CdFeNbO5 (C2/c)

The starting structure is that of CaAlTaO5 (C2/c), with Al replaced by Fe, Ta replaced by Nb, and Ca replaced by Cd.

VASP relaxed the atoms and the lattice in PBE+U, with PBE PAW potentials (O, Fe_pv, Nb_pv, Cd), a 520 eV cutoff, Gaussian smearing of 0.05 eV, U = 5.3 eV on Fe d and 5×5×3 k-points along the computed cell's own vectors. r2SCAN was run once at that geometry, with no U, from the same starting spins. The spins are collinear and spin–orbit coupling is left out, so no moment has an orbital part. An atom's moment is the part within a sphere round it, so the atoms' moments needn't add up to the cell's. In a test, such moments on V to Ni lay typically 0.2 to 0.4 μB from measured ordered moments. In a test, a search of spin orders like the one below ended with antiparallel spins for three in four known antiferromagnets, and with parallel ones for seven in eight ferromagnets.

Computing times, on virtual CPUs of a shared server
Method | k-points | Work | Runs | Total CPU time
PBE+U (VASP) | 5×5×3 | 1 cell of 16 atoms, relaxed | 6 | 84 min
r2SCAN (VASP) | 5×5×3 | 1 cell of 16 atoms, fixed geometry | 1 | 31 min
A total includes any relaxation, mostly from another method's geometry, and further runs for band edges, spin states, other properties or references, whose cells and meshes can differ.

A machine-learned potential finds that the relaxed structure, once disturbed, distorts and gains about 37 meV per atom or more. The PBE+U formation energy is against the pure elements, each relaxed by the same method but with no U on Fe. It includes the fitted corrections of Wang et al. (2021) that the Materials Project uses: −0.687 eV for each O and −2.256 eV for each Fe. In a test on known compounds, such values lay typically 0.05 eV per atom from measured enthalpies, and over 0.18 in one case of ten. It doesn't show whether the crystal is stable against other compounds.

The crystal is monoclinic (C2/c). Its 16-atom cell in fractional coordinates:
a, b, c = 5.812, 5.812, 7.59 Å; α, β, γ = 103.28°, 103.28°, 110.95°
O 0.072 0.928 0.25
O 0.928 0.072 0.75
O 0.0455 0.6741 0.8717
O 0.3259 0.9545 0.6283
O 0.9545 0.3259 0.1283
O 0.6741 0.0455 0.3717
O 0.3778 0.2213 0.0657
O 0.7787 0.6222 0.4343
O 0.6222 0.7787 0.9343
O 0.2213 0.3778 0.5657
Fe 0.6962 0.3038 0.25
Fe 0.3038 0.6962 0.75
Nb 0 0 0.5
Nb 0 0 0
Cd 0.319 0.681 0.25
Cd 0.681 0.319 0.75

Spin moments in μB, in the same order of atoms:
PBE+U: −0.01 0.01 −0.09 −0.09 0.09 0.09 0.12 0.12 −0.12 −0.12 4.22 −4.22 0.00 0.00 0.01 −0.01
r2SCAN: −0.02 0.02 −0.12 −0.12 0.12 0.12 0.16 0.16 −0.16 −0.16 4.01 −4.01 0.00 0.00 0.01 −0.01

Net spin moment of the 16-atom cell: PBE+U gives 0.00 μB, r2SCAN gives 0.00 μB
Formation energy: PBE+U gives −2.149 eV/atom
Volume: PBE+U gives 13.68 Å³ per atom

In PBE+U the state given has antiparallel spins that cancel, and a gap at the computed k-points. Its spins started with sizes of 5 μB on Fe. The crystal was first relaxed from a start with parallel spins, and one other pattern of signs was then tried at that geometry. That lay 13 meV per atom of Fe below the first state, so it was relaxed in its turn and is the one given. The first had parallel spins, with a net moment of 10.00 μB for this cell. An order that wasn't tried may lie lower. The relaxation kept the symmetry of the atoms and their starting spins. Any distortions of under 0.02 Å were then averaged out.